Relaxed structures: Sn5Ge7

One point defect at a time was put into Sn5Ge7: Ge vacancy (site 1 of 4); Ge-on-Sn antisite (site 2 of 3). The perfect cell has 24 atoms. Its lattice was held, and the atoms relaxed.

Sn5Ge7 (C2), relaxed in PBEsol (GPAW):
{"group": "C2", "cell": {"a": 8.824, "b": 8.911, "c": 7.384, "beta": 90.27}, "sites": [["Ge", "2b", 0, 0.9186, 0.5], ["Ge", "4c", 0.0825, 0.2714, 0.713], ["Ge", "4c", 0.0961, 0.4943, 0.2618], ["Ge", "4c", 0.2225, 0.0936, 0.4988], ["Sn", "2a", 0, 0.1057, 0], ["Sn", "4c", 0.0972, 0.7246, 0.7558], ["Sn", "4c", 0.245, 0.904, 0.03]]}

A neutral Ge vacancy (site 1 of 4) in Sn5Ge7 (C2), 24-atom cell, relaxed in r2SCAN (VASP):
23
Lattice="8.8972 0 -0.0274 0 -8.9645 0 -4.4256 4.4823 -7.5261" pbc="T T T"
Sn 0.186 0.823 -7.534
Sn -2.273 3.482 -7.42
Ge 5.308 -0.001 -5.644
Ge 0.794 -4.61 -5.48
Sn -0.839 -2.514 -5.527
Sn 3.497 1.97 -5.549
Ge -0.73 2.365 -5.517
Ge 3.792 -2.086 -5.344
Ge 5.789 -3.195 -4.183
Ge -1.937 0.84 -3.886
Ge 4.389 -5.216 -3.717
Ge 2.364 -3.679 -3.737
Ge -0.012 -0.759 -3.643
Ge 1.975 0.775 -3.57
Ge 0.753 -6.396 -2.107
Ge 5.223 -1.983 -2.029
Sn 5.489 -6.939 -1.947
Ge 3.664 -0.011 -1.896
Sn 0.611 -2.697 -1.792
Sn 7.28 -5.118 -0.376
Sn 2.386 -5.463 -0.124
Sn 6.723 -0.837 -0.087
Sn 0.039 -8.01 -0.022

A neutral Ge vacancy (site 1 of 4) in Sn5Ge7 (C2), 24-atom cell, relaxed in PBEsol (GPAW):
23
Lattice="8.824 0 -0.0207 0 -8.9112 0 -4.3944 4.4556 -7.3736" pbc="T T T"
Sn 0.274 0.832 -7.361
Sn -2.285 3.509 -7.106
Sn -0.775 -2.504 -5.539
Ge 5.315 -0.061 -5.539
Sn 3.531 1.973 -5.482
Ge 0.822 -4.652 -5.288
Ge -0.715 2.259 -5.278
Ge 3.543 -1.959 -5.193
Ge 5.685 -3.175 -4.344
Ge -1.961 0.738 -3.656
Ge 4.392 -5.206 -3.587
Ge 1.978 0.727 -3.575
Ge 2.327 -3.704 -3.471
Ge 0 -0.835 -3.547
Ge 0.708 -6.259 -2.354
Ge 5.171 -1.986 -2.113
Ge 3.596 -0.052 -1.821
Sn 5.424 -6.905 -1.717
Sn 0.534 -2.689 -1.572
Sn 2.394 -5.395 -0.305
Sn 7.313 -4.985 -0.336
Sn 0.037 -7.833 -0.09
Sn 6.657 -0.801 -0.148

A neutral Ge-on-Sn antisite (site 2 of 3) in Sn5Ge7 (C2), 24-atom cell, relaxed in r2SCAN (VASP):
24
Lattice="8.8972 0 -0.0274 0 -8.9645 0 -4.4256 4.4823 -7.5261" pbc="T T T"
Sn -4.412 -3.585 -7.518
Sn 0.155 0.821 -7.515
Sn -2.254 3.554 -7.421
Ge 0.806 -4.539 -5.576
Sn -0.898 -2.485 -5.558
Ge 3.553 -1.953 -5.648
Ge 5.25 -0.041 -5.602
Sn 3.549 2.009 -5.576
Ge -0.734 2.4 -5.515
Ge 2.471 -3.575 -3.931
Ge -1.97 0.864 -3.873
Ge 4.446 -5.134 -3.791
Ge 6.431 -3.61 -3.651
Ge 0.004 -0.689 -3.747
Ge 1.985 0.866 -3.64
Sn 5.377 -6.914 -1.955
Ge 0.806 -6.513 -2.012
Sn 0.9 -2.502 -1.953
Ge 5.241 -2.042 -2.028
Ge -0.833 -4.559 -1.912
Ge 3.665 -0.036 -1.945
Sn 2.312 -5.356 -0.101
Sn 6.733 -0.887 -0.118
Ge 6.628 -5.397 -0.042

A neutral Ge-on-Sn antisite (site 2 of 3) in Sn5Ge7 (C2), 24-atom cell, relaxed in PBEsol (GPAW):
24
Lattice="8.824 0 -0.0207 0 -8.9112 0 -4.3944 4.4556 -7.3736" pbc="T T T"
Sn -4.375 -3.511 -7.354
Ge 2.189 -0.885 -7.323
Sn 0.164 0.868 -7.338
Sn -2.23 3.566 -7.135
Sn -0.859 -2.458 -5.562
Sn 3.552 1.998 -5.583
Ge 0.846 -4.512 -5.46
Ge 5.252 -0.058 -5.476
Ge 3.531 -1.933 -5.412
Ge -0.684 2.373 -5.262
Ge 4.407 -5.149 -3.721
Ge 2.447 -3.572 -3.734
Ge 6.391 -3.615 -3.682
Ge 0 -0.733 -3.665
Ge -1.975 0.824 -3.673
Ge 1.976 0.825 -3.683
Ge 0.764 -6.49 -2.091
Ge 5.138 -2.05 -2.101
Ge -0.859 -4.539 -1.888
Ge 3.58 -0.046 -1.9
Sn 5.277 -6.863 -1.8
Sn 0.859 -2.477 -1.788
Sn 2.29 -5.274 -0.224
Sn 6.668 -0.844 -0.24
